Computed properties of MoTi8 (I4/mmm)

MoTi8 was modelled from MoCr8 (I4/mmm) by replacing Cr by Ti.

Method
r2SCAN: meta-GGA DFT, gave the structure
HSE06: hybrid DFT, relaxed for itself
PBEsol: plane-wave DFT, relaxed for itself
PET-OMat-S: machine-learned potential, relaxed for itself

Computing times, on virtual CPUs of a shared AMD EPYC server
Method | k-points | One run
r2SCAN | 11×11×11 | 2.5 min on 1 CPU
PBEsol | 11×11×11 | 87 s on 1 CPU
r2SCAN (second run) | 11×11×11 | 1.8 min on 1 CPU
HSE06 | 10×10×10 | 86 s on 16 CPUs
PET-OMat-S | n/a | under 1 s on 1 CPU
One run is the wall time to compute the 9-atom cell from scratch, at fixed geometry with those k-points, plus any analysis of its bands, orbitals and charges, which differs between methods.

A machine-learned potential finds that this structure, once disturbed, distorts and gains at least 27 meV per atom. HSE06 tends to make a metal's bands too wide and its moments too large, so a GGA is often nearer to measurement. The density of states is a broadened average over interpolated bands, and can be 20% or more from the value at the Fermi level itself.

Structure
The crystal is tetragonal (I4/mmm). Its primitive cell in fractional coordinates:
a, b, c = 3.212, 7.08, 7.08 Å; α, β, γ = 92.95°, 103.11°, 76.89°
Ti 0.6567 0 0.3134
Ti 0.3433 0 0.6866
Ti 0.3433 0.3134 0
Ti 0.6567 0.6866 0
Ti 0.6634 0.3366 0.6634
Ti 0.3366 0.6634 0.3366
Ti 0 0.6634 0.6634
Ti 0 0.3366 0.3366
Mo 0 0 0

Properties
Property | Method and value
Formation energy (eV/atom) | r2SCAN gives 0.059, HSE06 gives 0.121, PBEsol gives 0.035, PET-OMat-S gives 0.039
Volume per atom (Å³) | r2SCAN gives 16.97, HSE06 gives 17.05, PBEsol gives 16.36, PET-OMat-S gives 17.06
Density of states at E_F (states/eV per atom) | r2SCAN gives 1.87, HSE06 gives 1.29, PBEsol gives 1.92
Highest phonon at Γ (cm⁻¹) | r2SCAN gives 244, PBEsol gives 242, PET-OMat-S gives 236

It has no band gap in r2SCAN, and the states at the Fermi level are mainly Ti d. It has none in HSE06 either.

Stability
At 0 K, r2SCAN finds it unstable, with imaginary vibration at the zone centre (down to 104i cm⁻¹). In r2SCAN it is unstable against its elements.